Relaxed structures from a DFT study of P on N's site in Ta3N5 (Cmcm)

They can include metastable forms and reference structures, such as a clean host or a free molecule. Learned potentials proposed many of the starting structures, and made any amorphous part.

A periodic cell (N49PTa30), relaxed in HSE06:
80
Lattice="0 -10.2616 0 0 0 10.2984 -9.6807 -5.1308 0" pbc="T T T"
Ta -7.399 -11.495 0.51
Ta -2.267 -6.364 0.521
Ta -3.797 -11.626 0.607
Ta -5.882 -6.497 0.61
Ta 0.001 -1.33 0.61
N -5.662 -12.326 0.791
P -9.674 -11.781 0.819
N -4.016 -7.195 0.782
N -7.777 -7.117 0.754
N -1.907 -1.991 0.753
N -3.839 -9.794 1.214
N -0.013 -9.759 1.23
N -7.489 -9.717 1.196
N -5.838 -4.665 1.213
N -2.198 -4.588 1.201
N -7.703 -12.767 2.608
Ta -7.748 -8.254 2.595
Ta -3.895 -8.287 2.599
Ta -0.035 -8.287 2.624
N -1.99 -7.649 2.601
N -5.843 -7.54 2.608
Ta -5.823 -3.154 2.601
Ta -1.96 -3.119 2.593
N -3.845 -2.405 2.611
N -0.003 -2.442 2.593
N -7.775 -9.803 3.915
N -3.908 -9.805 3.937
N -5.783 -4.675 3.938
N -1.911 -4.671 3.917
N -9.657 -14.949 3.98
N -5.801 -12.259 4.409
N -7.752 -7.134 4.415
N -3.884 -7.129 4.405
N -0.007 -7.136 4.401
N -1.93 -2.002 4.416
Ta -7.74 -11.67 4.498
Ta -3.868 -11.66 4.524
Ta -9.677 -6.543 4.546
Ta -5.81 -6.526 4.527
Ta -1.941 -6.531 4.511
Ta -9.678 -14.052 5.778
Ta -7.747 -8.919 5.756
Ta -3.88 -8.91 5.77
Ta -5.799 -3.778 5.771
Ta -1.931 -3.782 5.755
N -7.741 -13.436 5.923
N -9.676 -8.306 5.932
N -5.813 -8.31 5.916
N -1.931 -8.307 5.926
N -3.86 -3.176 5.912
N -7.749 -10.767 6.348
N -1.931 -5.635 6.349
N -3.859 -10.753 6.37
N -5.812 -5.623 6.37
N -0.009 -0.497 6.399
N -5.793 -12.975 7.7
N -9.673 -12.932 7.745
Ta -7.709 -12.284 7.696
Ta -3.861 -12.279 7.703
N -7.742 -7.824 7.712
N -3.873 -7.843 7.703
Ta -5.789 -7.15 7.703
Ta -1.94 -7.156 7.699
Ta -9.665 -7.146 7.717
N -1.928 -2.7 7.711
N -7.548 -10.691 9.026
N -2.117 -5.565 9.031
N -3.866 -10.748 9.073
N -9.671 -5.598 9.097
N -5.812 -5.618 9.072
N -7.708 -13.39 9.531
N -9.678 -8.306 9.524
N -5.803 -8.263 9.494
N -1.96 -8.263 9.529
N -3.87 -3.13 9.493
Ta -7.724 -8.831 9.641
Ta -1.954 -3.702 9.635
Ta -9.678 -13.976 9.666
Ta -3.882 -8.9 9.669
Ta -5.793 -3.776 9.671

A periodic cell (N49PTa30, charge +1, net moment 1 μB), relaxed in HSE06:
80
Lattice="0 -10.2616 0 0 0 10.2984 -9.6807 -5.1308 0" pbc="T T T"
Ta -7.378 -11.485 0.462
Ta -2.285 -6.368 0.469
Ta -3.797 -11.627 0.615
Ta -5.881 -6.497 0.61
Ta -0.001 -1.359 0.644
N -5.663 -12.319 0.798
N -4.016 -7.185 0.786
N -7.774 -7.123 0.751
N -1.912 -1.998 0.755
P -9.67 -11.705 0.871
N -3.841 -9.792 1.211
N -7.578 -9.732 1.197
N -0.004 -9.74 1.19
N -5.838 -4.664 1.212
N -2.097 -4.609 1.196
N -7.717 -12.788 2.62
Ta -7.741 -8.257 2.595
Ta -3.883 -8.29 2.602
N -1.971 -7.653 2.603
N -5.842 -7.562 2.604
Ta -5.826 -3.159 2.604
Ta -1.957 -3.122 2.599
N -3.841 -2.423 2.609
N -0.002 -2.414 2.578
Ta -0.021 -8.321 2.672
N -7.767 -9.808 3.913
N -3.897 -9.812 3.938
N -5.786 -4.683 3.939
N -1.918 -4.677 3.912
N -9.672 -14.965 3.978
N -5.799 -12.265 4.405
N -7.753 -7.143 4.417
N -3.883 -7.136 4.402
N -0.006 -7.147 4.403
N -1.927 -2.015 4.416
Ta -7.734 -11.676 4.49
Ta -3.867 -11.667 4.526
Ta -5.811 -6.533 4.528
Ta -1.946 -6.538 4.494
Ta -9.676 -6.557 4.557
Ta -9.68 -14.052 5.79
Ta -7.741 -8.925 5.752
Ta -3.878 -8.922 5.767
Ta -5.8 -3.789 5.77
Ta -1.938 -3.791 5.755
N -7.741 -13.442 5.92
N -9.677 -8.317 5.931
N -5.809 -8.317 5.921
N -1.933 -8.315 5.924
N -3.865 -3.184 5.916
N -7.757 -10.774 6.343
N -1.923 -5.643 6.342
N -3.865 -10.764 6.37
N -5.809 -5.634 6.369
N -0.002 -0.505 6.396
N -5.808 -12.986 7.713
N -9.675 -12.946 7.725
Ta -7.719 -12.281 7.677
Ta -3.871 -12.286 7.702
N -3.864 -7.853 7.717
N -7.739 -7.831 7.713
Ta -9.67 -7.164 7.697
Ta -5.785 -7.156 7.7
Ta -1.935 -7.154 7.678
N -1.935 -2.705 7.71
N -7.526 -10.674 9.004
N -2.143 -5.552 9.007
N -3.851 -10.75 9.073
N -5.833 -5.617 9.072
N 0 -0.477 9.077
N -5.799 -8.268 9.507
N -3.877 -3.139 9.506
N 0 -3.137 9.529
N -7.746 -13.35 9.57
Ta -0.002 -8.924 9.632
Ta -7.728 -8.813 9.627
N -1.929 -8.23 9.567
Ta -1.956 -3.691 9.633
Ta -3.884 -8.908 9.665
Ta -5.8 -3.779 9.673

A periodic cell (N49PTa30, charge +6), relaxed in DD-RSH-CAM:
80
Lattice="0 -10.2616 0 0 0 10.2984 -9.6807 -5.1308 0" pbc="T T T"
Ta -3.832 -11.607 0.634
Ta -5.854 -6.475 0.628
Ta -7.586 -11.697 0.732
Ta -2.1 -6.577 0.73
Ta -9.679 -6.524 0.667
N -5.766 -12.178 0.772
N -7.761 -7.142 0.776
N -3.922 -7.048 0.774
N -1.923 -2.013 0.781
N -9.678 -14.823 1.175
N -7.647 -9.798 1.192
N -3.837 -9.765 1.21
N -2.037 -4.673 1.192
N -5.848 -4.631 1.209
N -7.863 -12.687 2.44
N -1.823 -7.561 2.437
Ta -7.746 -8.315 2.607
Ta -3.921 -8.296 2.61
N -5.805 -7.629 2.573
Ta -5.774 -3.166 2.612
Ta -1.952 -3.186 2.608
N -3.887 -2.491 2.575
N -0.005 -2.434 2.583
Ta -0.003 -8.394 2.699
N -7.823 -9.81 3.946
N -3.86 -9.806 3.937
N -5.812 -4.676 3.935
N -1.844 -4.679 3.944
N -0.004 -9.839 3.968
N -3.812 -7.141 4.349
N -5.876 -12.275 4.356
N -7.722 -7.156 4.391
N -0.004 -7.171 4.432
N -1.964 -2.03 4.395
Ta -3.902 -11.675 4.532
Ta -5.784 -6.544 4.535
Ta -7.773 -11.613 4.564
Ta -1.916 -6.48 4.564
Ta 0 -1.515 4.564
Ta -9.678 -14.118 5.718
Ta -7.707 -8.873 5.787
Ta -3.88 -8.941 5.758
Ta -5.793 -3.808 5.758
Ta -1.969 -3.737 5.786
N -9.673 -8.286 5.904
N -5.779 -8.288 5.909
N -3.893 -3.157 5.907
N -7.791 -13.464 6.057
N -1.882 -8.331 6.059
N -3.899 -10.763 6.358
N -7.592 -10.749 6.369
N -5.789 -5.635 6.357
N -2.103 -5.618 6.366
N -0.003 -0.519 6.374
Ta -7.568 -12.277 7.631
Ta -2.101 -7.141 7.632
N -5.748 -12.943 7.735
Ta -3.822 -12.265 7.728
N -7.748 -7.869 7.725
N -3.924 -7.807 7.745
Ta -9.673 -7.165 7.718
Ta -5.839 -7.136 7.727
N -1.923 -2.735 7.715
N -9.68 -12.569 8.023
N -8.218 -10.69 9.08
N -3.826 -10.743 9.089
N -9.676 -5.601 9.051
N -5.849 -5.611 9.089
N -1.448 -5.557 9.077
P -9.676 -11.395 9.232
N -3.859 -3.149 9.549
N -7.73 -13.34 9.578
N -5.816 -8.288 9.553
N -1.945 -8.207 9.585
N -0.001 -3.023 9.586
Ta -9.679 -14.103 9.657
Ta -3.869 -8.907 9.678
Ta -5.811 -3.772 9.679
Ta -7.738 -8.765 9.755
Ta -1.946 -3.641 9.765

A periodic cell (N49PTa30, charge +5, net moment 1 μB), relaxed in DD-RSH-CAM:
80
Lattice="0 -10.2616 0 0 0 10.2984 -9.6807 -5.1308 0" pbc="T T T"
Ta -7.534 -11.779 0.541
Ta -2.155 -6.653 0.538
Ta -3.782 -11.644 0.617
Ta -5.905 -6.516 0.614
Ta -0.001 -1.411 0.644
N -3.957 -7.05 0.747
N -5.733 -12.183 0.753
N -7.778 -7.222 0.757
N -1.911 -2.087 0.76
N 0 -9.708 1.127
N -8.276 -9.839 1.183
N -3.84 -9.782 1.177
N -5.853 -4.652 1.183
N -1.43 -4.717 1.185
P -0.007 -5.38 1.682
N -7.783 -12.752 2.438
N -1.907 -7.621 2.438
Ta -3.885 -8.319 2.594
N -5.817 -7.625 2.557
Ta -5.815 -3.186 2.6
N -3.873 -2.486 2.56
N -0.006 -2.357 2.587
Ta -0.009 -8.373 2.654
Ta -7.742 -8.22 2.665
Ta -1.951 -3.091 2.662
N -7.696 -9.795 3.9
N -3.875 -9.807 3.927
N -0.005 -9.789 3.942
N -5.803 -4.677 3.93
N -1.981 -4.665 3.9
N -5.845 -12.271 4.348
N -3.847 -7.139 4.346
N -7.738 -7.124 4.376
N -0.005 -7.14 4.393
N -1.954 -1.994 4.375
Ta -7.762 -11.653 4.535
Ta -3.92 -11.659 4.532
Ta -5.768 -6.528 4.536
Ta -1.93 -6.521 4.533
Ta -0.005 -1.393 4.543
Ta -1.957 -3.764 5.75
Ta -7.725 -8.897 5.752
Ta -3.856 -8.92 5.761
Ta -0.001 -8.882 5.806
Ta -5.827 -3.785 5.765
N -7.745 -13.41 5.922
N -5.79 -8.294 5.911
N -1.936 -8.279 5.924
N -3.889 -3.164 5.909
N 0.001 -3.153 5.879
N -7.777 -10.751 6.338
N -1.909 -5.62 6.337
N -3.901 -10.769 6.355
N -5.79 -5.638 6.355
N -0.008 -0.489 6.358
N -5.834 -12.973 7.75
N -9.679 -12.947 7.727
Ta -3.904 -12.289 7.699
Ta -7.735 -12.226 7.7
N -7.738 -7.883 7.713
Ta -9.678 -7.169 7.664
Ta -5.766 -7.157 7.697
Ta -1.928 -7.093 7.695
N -1.944 -2.752 7.714
N -3.845 -7.841 7.752
N -0.009 -0.526 9.036
N -3.816 -10.769 9.061
N -7.622 -10.736 9.092
N -5.869 -5.638 9.061
N -2.064 -5.607 9.09
Ta -0.003 -9.012 9.547
N -5.816 -8.313 9.547
N -3.869 -3.18 9.547
N -0.002 -3.084 9.492
N -7.797 -13.359 9.641
Ta -7.767 -8.854 9.551
Ta -3.911 -8.945 9.625
N -1.885 -8.235 9.643
Ta -5.779 -3.817 9.64
Ta -1.926 -3.724 9.557

A periodic cell (N49PTa30, charge +4), relaxed in DD-RSH-CAM:
80
Lattice="0 -10.2616 0 0 0 10.2984 -9.6807 -5.1308 0" pbc="T T T"
Ta -7.574 -11.753 0.519
Ta -2.12 -6.625 0.511
Ta -3.8 -11.653 0.621
Ta -5.887 -6.524 0.617
Ta -0.001 -1.405 0.641
N -5.753 -12.194 0.762
N -7.774 -7.22 0.752
N -3.941 -7.067 0.755
N -1.915 -2.089 0.756
N -0.007 -9.721 1.148
N -8.263 -9.853 1.181
N -3.839 -9.79 1.185
N -5.861 -4.659 1.19
N -1.444 -4.733 1.175
P -0.009 -5.392 1.808
N -7.776 -12.733 2.472
N -1.918 -7.604 2.466
Ta -3.877 -8.303 2.583
Ta -0.012 -8.319 2.628
Ta -7.747 -8.238 2.649
N -5.823 -7.625 2.558
Ta -5.823 -3.17 2.589
Ta -1.943 -3.11 2.647
N -3.866 -2.494 2.559
N -0.004 -2.353 2.579
N -7.663 -9.799 3.909
N -3.874 -9.811 3.923
N -0.001 -9.778 3.926
N -5.804 -4.68 3.926
N -2.014 -4.67 3.907
N -5.835 -12.275 4.353
N -0.008 -7.162 4.43
N -7.745 -7.132 4.373
N -3.859 -7.146 4.353
N -1.947 -2.003 4.372
Ta -7.761 -11.663 4.524
Ta -3.907 -11.661 4.527
Ta -5.781 -6.527 4.532
Ta -1.933 -6.529 4.524
Ta -0.004 -1.374 4.526
Ta -7.732 -8.908 5.747
Ta -1.953 -3.773 5.746
Ta -3.869 -8.924 5.754
Ta -0.004 -8.883 5.795
Ta -5.818 -3.79 5.759
N -7.738 -13.419 5.919
N -5.797 -8.3 5.916
N -1.946 -8.292 5.924
N -3.885 -3.17 5.911
N 0 -3.166 5.887
N -7.786 -10.762 6.34
N -1.905 -5.63 6.337
N -3.899 -10.775 6.353
N -5.795 -5.643 6.355
N -0.011 -0.497 6.351
N -5.828 -12.984 7.749
Ta -3.898 -12.296 7.702
Ta -7.736 -12.245 7.688
N -7.739 -7.88 7.718
N 0 -7.822 7.719
Ta -9.677 -7.173 7.662
Ta -5.773 -7.165 7.701
Ta -1.932 -7.114 7.684
N -1.945 -2.752 7.718
N -3.853 -7.853 7.751
N -0.003 -0.521 9.043
N -3.826 -10.773 9.064
N -7.594 -10.74 9.073
N -5.856 -5.639 9.066
N -2.1 -5.611 9.069
N -0.004 -3.103 9.489
N -7.799 -13.364 9.628
Ta -0.004 -9.001 9.572
Ta -7.772 -8.866 9.569
Ta -3.908 -8.945 9.635
N -5.816 -8.318 9.55
N -1.888 -8.239 9.629
Ta -5.785 -3.813 9.649
Ta -1.923 -3.736 9.575
N -3.872 -3.184 9.552

A periodic cell (N49PTa30, charge +3, net moment 1 μB), relaxed in DD-RSH-CAM:
80
Lattice="0 -10.2616 0 0 0 10.2984 -9.6807 -5.1308 0" pbc="T T T"
Ta -7.648 -11.776 0.541
Ta -2.061 -6.641 0.526
Ta -3.824 -11.662 0.619
Ta -5.868 -6.526 0.615
Ta -0.002 -1.396 0.629
N -5.791 -12.201 0.762
N -7.766 -7.202 0.753
N -3.911 -7.077 0.754
N -1.924 -2.077 0.754
N -8.242 -9.832 1.179
N -3.842 -9.799 1.188
N -0.01 -9.757 1.176
N -5.855 -4.664 1.193
N -1.456 -4.715 1.173
P -0.004 -5.316 1.871
N -7.776 -12.731 2.493
N -1.921 -7.599 2.482
Ta -3.88 -8.298 2.575
Ta -0.016 -8.296 2.591
Ta -7.757 -8.228 2.643
N -5.822 -7.623 2.555
Ta -5.821 -3.161 2.579
Ta -1.93 -3.105 2.637
N -3.865 -2.492 2.554
N -0.004 -2.336 2.582
N -7.654 -9.797 3.911
N -3.874 -9.811 3.919
N -0.002 -9.77 3.921
N -5.802 -4.678 3.922
N -2.026 -4.67 3.908
N -5.829 -12.274 4.351
N -7.745 -7.125 4.371
N -3.864 -7.147 4.352
N -0.008 -7.148 4.422
N -1.946 -1.999 4.369
Ta -7.757 -11.662 4.53
Ta -3.901 -11.658 4.527
Ta -5.784 -6.524 4.533
Ta -1.936 -6.528 4.531
Ta -0.004 -1.359 4.519
Ta -1.949 -3.776 5.746
Ta -7.735 -8.91 5.752
Ta -3.872 -8.921 5.753
Ta -0.003 -8.885 5.781
Ta -5.814 -3.787 5.755
N -7.736 -13.421 5.912
N -5.798 -8.299 5.911
N -1.946 -8.294 5.916
N -3.881 -3.17 5.909
N 0 -3.165 5.889
N -7.781 -10.761 6.343
N -1.912 -5.63 6.34
N -3.893 -10.774 6.351
N -5.798 -5.64 6.355
N -0.006 -0.493 6.353
N -5.82 -12.982 7.737
Ta -7.737 -12.262 7.697
Ta -3.89 -12.298 7.705
N -7.739 -7.879 7.718
N -3.861 -7.854 7.738
N 0 -7.832 7.718
Ta -9.674 -7.172 7.672
Ta -5.777 -7.166 7.706
Ta -1.927 -7.131 7.693
N -1.942 -2.75 7.719
N -7.66 -10.761 9.075
N -3.845 -10.777 9.065
N -5.84 -5.64 9.068
N -2.036 -5.628 9.064
N -0.004 -0.52 9.058
N -5.819 -8.321 9.546
N -3.87 -3.191 9.547
N -0.001 -3.133 9.479
N -7.781 -13.395 9.583
Ta -0.006 -8.978 9.599
Ta -7.775 -8.886 9.584
Ta -3.903 -8.943 9.639
N -1.907 -8.261 9.588
Ta -1.92 -3.753 9.584
Ta -5.793 -3.805 9.651

A periodic cell (N49PTa30, charge +2), relaxed in DD-RSH-CAM:
80
Lattice="0 -10.2616 0 0 0 10.2984 -9.6807 -5.1308 0" pbc="T T T"
Ta -2.151 -6.64 0.468
Ta -3.819 -11.678 0.626
Ta -7.549 -11.491 0.593
Ta -5.87 -6.47 0.591
Ta -0.007 -1.383 0.642
N -7.771 -7.082 0.744
N -5.733 -12.248 0.77
N -3.97 -7.12 0.765
N -1.921 -2.114 0.759
N -7.307 -9.66 1.148
N -0.029 -9.708 1.147
N -3.881 -9.811 1.182
N -1.414 -4.782 1.178
N -5.849 -4.638 1.206
P -0.105 -5.83 1.652
N -7.809 -12.678 2.458
Ta -3.919 -8.324 2.587
Ta -0.09 -8.301 2.621
Ta -7.693 -8.243 2.562
N -2.02 -7.767 2.571
N -9.662 -7.536 2.56
N -5.833 -7.503 2.584
Ta -1.915 -3.153 2.628
Ta -5.853 -3.132 2.563
N -3.855 -2.516 2.574
N -9.662 -14.92 3.941
N -7.773 -9.791 3.9
N -3.942 -9.835 3.93
N -5.837 -4.655 3.926
N -1.975 -4.704 3.902
N -5.845 -12.259 4.353
N -3.884 -7.158 4.386
N -7.743 -7.122 4.401
N -1.931 -2.033 4.356
Ta -3.899 -11.683 4.516
Ta -7.783 -11.646 4.52
N -0.022 -7.169 4.465
Ta -1.957 -6.56 4.527
Ta -9.66 -6.518 4.526
Ta -5.806 -6.508 4.517
Ta -7.731 -8.899 5.731
Ta -5.823 -3.772 5.748
Ta -1.94 -3.785 5.743
Ta -9.679 -14.029 5.784
Ta -3.882 -8.938 5.759
N -7.745 -13.421 5.941
N -5.799 -8.296 5.92
N -1.952 -8.32 5.923
N -3.873 -3.179 5.905
N -0.001 -3.177 5.898
N -7.736 -10.751 6.339
N -1.928 -5.645 6.342
N -3.86 -10.793 6.353
N -5.779 -5.612 6.357
N -0.025 -0.511 6.357
N -5.818 -12.937 7.743
Ta -3.881 -12.307 7.707
Ta -7.753 -12.247 7.718
N -3.85 -7.872 7.729
N -7.725 -7.813 7.699
N -0.014 -7.821 7.719
Ta -9.651 -7.176 7.675
Ta -5.777 -7.137 7.688
Ta -1.948 -7.136 7.672
N -1.924 -2.791 7.731
N -9.662 -5.63 9.042
N -3.825 -10.781 9.062
N -7.823 -10.692 9.067
N -5.85 -5.589 9.061
N -2.151 -5.621 9.067
N -5.783 -8.257 9.492
N -9.657 -8.226 9.52
N -3.86 -3.188 9.544
Ta -9.641 -14.103 9.576
N -7.78 -13.333 9.588
Ta -3.92 -8.95 9.643
Ta -7.721 -8.828 9.63
N -1.891 -8.25 9.618
Ta -1.915 -3.743 9.597
Ta -5.823 -3.75 9.667

A periodic cell (N49PTa30, charge +1, net moment 1 μB), relaxed in DD-RSH-CAM:
80
Lattice="0 -10.2616 0 0 0 10.2984 -9.6807 -5.1308 0" pbc="T T T"
Ta -2.064 -6.662 0.507
Ta -3.834 -11.672 0.619
Ta -7.612 -11.536 0.576
Ta -5.843 -6.477 0.59
Ta -0.007 -1.385 0.633
N -7.761 -7.077 0.743
N -5.757 -12.229 0.777
N -3.93 -7.112 0.764
N -1.929 -2.089 0.765
N -7.33 -9.675 1.14
N -3.874 -9.813 1.183
N -0.008 -9.733 1.163
N -1.438 -4.74 1.186
N -5.838 -4.636 1.205
P -0.111 -5.719 1.752
N -7.817 -12.673 2.475
Ta -7.694 -8.251 2.545
Ta -3.916 -8.319 2.574
Ta -0.085 -8.294 2.596
N -2.013 -7.778 2.578
N -9.659 -7.526 2.567
N -5.83 -7.51 2.576
Ta -5.85 -3.12 2.557
Ta -1.916 -3.136 2.621
N -3.861 -2.512 2.575
N -9.668 -14.919 3.934
N -7.753 -9.79 3.906
N -3.944 -9.834 3.925
N -5.841 -4.653 3.92
N -1.993 -4.698 3.899
N -5.845 -12.258 4.353
N -3.885 -7.156 4.38
N -7.741 -7.123 4.397
N -1.933 -2.022 4.358
Ta -3.896 -11.677 4.519
Ta -7.784 -11.645 4.516
N -0.023 -7.166 4.463
Ta -1.956 -6.554 4.531
Ta -9.658 -6.517 4.519
Ta -5.808 -6.506 4.514
Ta -7.733 -8.898 5.737
Ta -5.825 -3.77 5.746
Ta -1.945 -3.791 5.743
Ta -3.883 -8.931 5.754
Ta -0.004 -8.906 5.773
N -7.747 -13.422 5.934
N -5.801 -8.294 5.912
N -1.952 -8.326 5.915
N -3.878 -3.178 5.904
N -0.006 -3.181 5.896
N -7.739 -10.752 6.342
N -1.939 -5.647 6.338
N -3.859 -10.789 6.353
N -5.785 -5.611 6.353
N -0.017 -0.514 6.359
N -5.82 -12.941 7.738
Ta -7.756 -12.253 7.714
Ta -3.874 -12.308 7.71
N -3.862 -7.859 7.712
N -7.729 -7.815 7.692
N -0.007 -7.836 7.717
Ta -9.658 -7.183 7.683
Ta -1.943 -7.153 7.693
Ta -5.782 -7.135 7.691
N -1.93 -2.788 7.731
N -3.849 -10.779 9.061
N -7.85 -10.701 9.062
N -5.847 -5.586 9.06
N -2.04 -5.646 9.058
N -0.004 -0.509 9.051
N -9.657 -8.251 9.519
N -5.783 -8.247 9.493
N -3.861 -3.196 9.541
Ta -9.664 -14.097 9.584
N -7.782 -13.34 9.585
Ta -3.906 -8.937 9.642
Ta -7.716 -8.841 9.648
N -1.909 -8.293 9.567
Ta -1.912 -3.773 9.618
Ta -5.822 -3.746 9.67

A periodic cell (N49PTa30), relaxed in DD-RSH-CAM:
80
Lattice="0 -10.2616 0 0 0 10.2984 -9.6807 -5.1308 0" pbc="T T T"
Ta -7.394 -11.493 0.508
Ta -2.271 -6.362 0.521
Ta -3.796 -11.626 0.608
Ta -5.883 -6.497 0.611
Ta 0.001 -1.33 0.611
N -5.66 -12.329 0.792
P -9.673 -11.772 0.822
N -4.018 -7.197 0.783
N -7.778 -7.118 0.755
N -1.907 -1.993 0.754
N -3.838 -9.796 1.213
N -0.014 -9.759 1.23
N -7.488 -9.717 1.195
N -5.838 -4.667 1.212
N -2.199 -4.587 1.2
N -7.703 -12.77 2.609
Ta -7.749 -8.257 2.596
Ta -3.895 -8.29 2.599
Ta -0.036 -8.291 2.625
N -1.99 -7.653 2.601
N -5.844 -7.542 2.608
Ta -5.823 -3.157 2.601
Ta -1.961 -3.122 2.593
N -3.845 -2.408 2.612
N -0.003 -2.444 2.594
N -7.774 -9.804 3.916
N -3.908 -9.806 3.938
N -5.783 -4.676 3.939
N -1.911 -4.672 3.917
N -9.656 -14.95 3.981
N -5.801 -12.26 4.408
N -7.752 -7.135 4.414
N -3.884 -7.131 4.404
N -0.008 -7.138 4.4
N -1.929 -2.003 4.415
Ta -7.74 -11.671 4.497
Ta -3.868 -11.66 4.523
Ta -9.677 -6.544 4.545
Ta -5.809 -6.527 4.526
Ta -1.941 -6.532 4.51
Ta -9.678 -14.052 5.78
Ta -7.747 -8.919 5.757
Ta -3.88 -8.91 5.771
Ta -5.799 -3.778 5.772
Ta -1.931 -3.782 5.756
N -7.741 -13.435 5.924
N -9.676 -8.306 5.933
N -5.813 -8.309 5.917
N -1.931 -8.307 5.928
N -3.86 -3.175 5.914
N -7.749 -10.766 6.347
N -1.932 -5.634 6.348
N -3.859 -10.752 6.369
N -5.813 -5.622 6.369
N -0.009 -0.496 6.399
N -5.793 -12.973 7.7
N -9.673 -12.929 7.745
Ta -7.708 -12.281 7.695
Ta -3.861 -12.277 7.703
N -7.742 -7.821 7.711
N -3.873 -7.841 7.703
Ta -1.94 -7.153 7.699
Ta -9.664 -7.144 7.717
Ta -5.789 -7.148 7.703
N -1.928 -2.698 7.711
N -7.548 -10.689 9.026
N -2.117 -5.564 9.031
N -3.867 -10.747 9.074
N -9.671 -5.597 9.098
N -5.812 -5.618 9.073
N -7.707 -13.389 9.53
N -9.678 -8.304 9.522
N -5.803 -8.262 9.492
N -1.96 -8.262 9.528
N -3.869 -3.129 9.492
Ta -7.725 -8.829 9.639
Ta -1.954 -3.701 9.633
Ta -9.678 -13.976 9.663
Ta -3.883 -8.9 9.668
Ta -5.793 -3.776 9.671

A periodic cell (N49PTa30, charge +1, net moment 1 μB), relaxed in DD-RSH-CAM:
80
Lattice="0 -10.2616 0 0 0 10.2984 -9.6807 -5.1308 0" pbc="T T T"
Ta -7.373 -11.482 0.461
Ta -2.289 -6.367 0.467
Ta -3.796 -11.627 0.616
Ta -5.882 -6.498 0.611
Ta -0.001 -1.358 0.645
N -5.662 -12.322 0.8
N -4.017 -7.187 0.787
N -7.774 -7.125 0.752
N -1.912 -1.999 0.756
P -9.669 -11.696 0.871
N -3.84 -9.794 1.21
N -7.575 -9.732 1.197
N -0.005 -9.741 1.191
N -5.838 -4.665 1.211
N -2.099 -4.61 1.196
N -7.717 -12.792 2.621
Ta -7.742 -8.26 2.596
Ta -3.883 -8.293 2.602
N -1.971 -7.657 2.604
N -5.843 -7.565 2.604
Ta -5.827 -3.163 2.605
Ta -1.958 -3.125 2.599
N -3.84 -2.425 2.609
N -0.002 -2.416 2.578
Ta -0.021 -8.324 2.672
N -7.766 -9.809 3.914
N -3.896 -9.814 3.939
N -5.786 -4.684 3.94
N -1.918 -4.678 3.913
N -9.671 -14.965 3.98
N -5.799 -12.266 4.404
N -7.753 -7.144 4.416
N -3.884 -7.138 4.401
N -0.006 -7.148 4.402
N -1.927 -2.016 4.415
Ta -7.733 -11.676 4.489
Ta -3.867 -11.668 4.524
Ta -5.81 -6.534 4.527
Ta -1.946 -6.538 4.493
Ta -9.676 -6.557 4.556
Ta -7.741 -8.925 5.753
Ta -3.879 -8.922 5.768
Ta 0.001 -8.921 5.792
Ta -5.8 -3.788 5.771
Ta -1.938 -3.791 5.756
N -7.741 -13.442 5.921
N -9.677 -8.315 5.932
N -5.809 -8.317 5.923
N -1.933 -8.314 5.926
N -3.865 -3.183 5.917
N -7.756 -10.773 6.343
N -1.924 -5.643 6.341
N -3.866 -10.764 6.369
N -5.81 -5.633 6.368
N -0.003 -0.504 6.396
N -5.807 -12.985 7.713
N -9.675 -12.943 7.726
Ta -7.719 -12.279 7.677
Ta -3.871 -12.284 7.702
N -3.864 -7.852 7.717
N -7.739 -7.828 7.713
Ta -9.669 -7.16 7.696
Ta -5.784 -7.154 7.7
Ta -1.935 -7.152 7.677
N -1.935 -2.703 7.71
N -7.526 -10.672 9.003
N -2.143 -5.55 9.007
N -3.853 -10.75 9.073
N -5.832 -5.617 9.072
N 0 -0.475 9.079
N -5.8 -8.267 9.505
N -3.877 -3.138 9.504
N 0 -3.136 9.528
N -7.744 -13.349 9.568
Ta -0.003 -8.922 9.632
Ta -7.729 -8.812 9.625
N -1.931 -8.23 9.565
Ta -1.956 -3.69 9.63
Ta -3.885 -8.908 9.664
Ta -5.799 -3.78 9.672
